Crystal record: Ba2IrZnO6 (Fm-3m)

The starting structure is a calculated one from the Alexandria database (agm002366344).

Method
Our DFT code relaxed the cell in r2SCAN, with our DFT code's soft PAW datasets, plane waves to 500 eV, Gaussian smearing of 0.1 eV. A copy was also relaxed with PBEsol (our DFT code), the machine-learned potential SevenNet-l3i5+D3(BJ) and the hybrid HSE06 (our DFT code).

Computing times, on virtual CPUs of a shared AMD EPYC server
Method | k-points | One run
r2SCAN (our DFT code) | 7×7×7 | 53 s on 1 CPU
r2SCAN (VASP) | 7×7×7 | not given
PBEsol (our DFT code) | 7×7×7 | 31 s on 1 CPU
r2SCAN (our DFT code, second run) | 7×7×7 | 34 s on 1 CPU
HSE06 (our DFT code) | 7×7×7 | 43 s on 8 CPUs
HISS (our DFT code) | 3×3×3 | 46 s on 1 CPU
SevenNet-l3i5+D3(BJ) | n/a | under 1 s on 1 CPU
One run is the wall time to compute the 10-atom cell from scratch, at fixed geometry with those k-points, plus any analysis of its bands, orbitals and charges, which differs between methods.

r2SCAN often misses the gap of magnetic compounds like this one. Bulk Ba2IrZnO6 was computed with parallel spins. At its relaxed geometry under PBEsol, the lower of two antiparallel starts ends about 90 meV per magnetic atom lower, so the moment, gap and stability given are not the ground state's.

Structure
The crystal is cubic (Fm-3m). Its primitive cell in POSCAR format:
Ba2IrZnO6
1.0
0 4.0479 4.0479
4.0479 0 4.0479
4.0479 4.0479 0
O Zn Ba Ir
6 1 2 1
Direct
0.7398 0.2602 0.2602
0.2602 0.7398 0.7398
0.2602 0.7398 0.2602
0.7398 0.2602 0.7398
0.2602 0.2602 0.7398
0.7398 0.7398 0.2602
0 0 0
0.25 0.25 0.25
0.75 0.75 0.75
0.5 0.5 0.5

Zn has 6 O at 2.11 Å; Ir has 6 O at 1.94 Å.

Properties
Property | Method and value
Formation energy (eV/atom) | r2SCAN gives −1.998, PBEsol gives −1.851, SevenNet-l3i5+D3(BJ) gives −1.792, HSE06 gives −1.781
Bulk modulus (GPa) | PBEsol gives 141, SevenNet-l3i5+D3(BJ) gives 128
Shear modulus (GPa) | PBEsol gives 61, SevenNet-l3i5+D3(BJ) gives 46

Stability
At 0 K, PBEsol finds no imaginary vibration at the zone centre.